Relaxed structures: ScInN2

In ScInN2, every Sc atom was replaced by Al, Ga or Y. Each began in the structure of ScInN2, and the atoms and the lattice relaxed within its symmetry.

AlInN2 (P4/nmm), unstable to distortion according to a learned potential, relaxed in PBE (VASP):
{"group": "P4/nmm", "origin": 2, "cell": {"a": 3.154, "c": 8.836}, "sites": [["Al", "2c", 0.25, 0.25, 0.611], ["In", "2c", 0.25, 0.25, 0.1394], ["N", "2c", 0.25, 0.25, 0.3926], ["N", "2c", 0.25, 0.25, 0.8498]]}

GaInN2 (P4/nmm), unstable to distortion according to a learned potential, relaxed in PBE (VASP):
{"group": "P4/nmm", "origin": 2, "cell": {"a": 3.215, "c": 8.947}, "sites": [["Ga", "2c", 0.25, 0.25, 0.6137], ["In", "2c", 0.25, 0.25, 0.1368], ["N", "2c", 0.25, 0.25, 0.3889], ["N", "2c", 0.25, 0.25, 0.8585]]}

YInN2 (P4/nmm), held on the lattice of ScInN2, relaxed in PBE (VASP):
{"group": "P4/nmm", "origin": 2, "cell": {"a": 3.264, "c": 9.244}, "sites": [["In", "2c", 0.25, 0.25, 0.1232], ["N", "2c", 0.25, 0.25, 0.3766], ["N", "2c", 0.25, 0.25, 0.8826], ["Y", "2c", 0.25, 0.25, 0.6323]]}
